LaTiAl2O6 (I-42m)

LaTiAl2O6 was built from LaYAl2O6 (I-42m; itself made from LaAlO3 by substitution) by replacing Y by Lu, then replacing Lu by Ti.

Structure relaxed by PBE in the program VASP. Also run on that structure: r2SCAN (VASP). Relaxed separately: the machine-learned potential MACE-MPA-0+D3(BJ).

Computing times, on virtual CPUs of a shared server
Method | k-points | One run
PBE (VASP) | 7×7×7 | 3.7 min on 2 CPUs
r2SCAN (VASP) | 7×7×7 | 9.5 min on 2 CPUs
MACE-MPA-0+D3(BJ) | n/a | under 1 s on 1 CPU
One run is the wall time to compute the 10-atom cell from scratch, at fixed geometry with those k-points, plus any analysis of its bands, orbitals and charges, which differs between methods.

A machine-learned potential finds that this structure, once disturbed, distorts and gains at least 36 meV per atom. Bulk LaTiAl2O6 was computed with parallel spins. At its relaxed geometry under PBE, one antiparallel start ends within 15 meV per magnetic atom, so the true order is left open.

data_LaTiAl2O6
_symmetry_space_group_name_H-M 'I-42m'
_symmetry_Int_Tables_number 121
_cell_length_a 5.223
_cell_length_b 5.223
_cell_length_c 7.533
_cell_angle_alpha 90
_cell_angle_beta 90
_cell_angle_gamma 90
loop_
_atom_site_label
_atom_site_fract_x
_atom_site_fract_y
_atom_site_fract_z
O1 0.3205 0.3205 0.2779
O2 0 0.5 0
Al1 0 0.5 0.25
Ti1 0 0 0
La1 0 0 0.5

Ti has 4 O at 2.14 Å.

Property | PBE | MACE-MPA-0+D3(BJ) | r2SCAN
Band gap (eV) | 0.00 | n/a | 0.52
Formation energy (eV/atom) | −2.938 | −3.189 | n/a
Spin moment per atom (μB) | 0.10 | n/a | 0.10
Volume per atom (Å³) | 10.28 | 10.03 | n/a

It has no band gap in PBE.

At 0 K, MACE-MPA-0+D3(BJ) finds it unstable, with imaginary vibration at the zone centre (down to 244i cm⁻¹).